Sn2PtSe6 (P-3m1)

Sn2PtSe6 was derived from Sn2PtS6 (P-3m1; itself made from SnS2 by substitution) by replacing S by Se.

We optimised the atoms and lattice with plane-wave PBE+D3(BJ) in GPAW, keeping the symmetry.

Computing times, on virtual CPUs of a shared server
Method | k-points | One run
PBE+D3(BJ) (GPAW) | 8×8×2 | 2.3 min on 2 CPUs
r2SCAN+rVV10 (VASP) | 8×8×2 | not given
One run is the wall time to compute the 9-atom cell from scratch, at fixed geometry with those k-points, plus any analysis of its bands, orbitals and charges, which differs between methods.

Property | PBE+D3(BJ)
Formation energy (eV/atom) | −0.367
Volume per atom (Å³) | 23.42

It has no band gap in PBE+D3(BJ).

The crystal is trigonal (P-3m1). Its primitive cell in extended XYZ format, in Å:
9
Lattice="3.819 0 0 -1.9095 3.3074 0 0 0 16.6901" pbc="T T T"
Se 0 2.205 1.254
Se 1.91 1.102 3.74
Se 0 2.205 6.941
Se 1.91 1.102 9.749
Se 0 2.205 12.951
Se 1.91 1.102 15.436
Sn 0 0 5.344
Sn 0 0 11.346
Pt 0 0 0

Sn has 6 Se at 2.72 to 2.73 Å; Pt has 6 Se at 2.54 Å.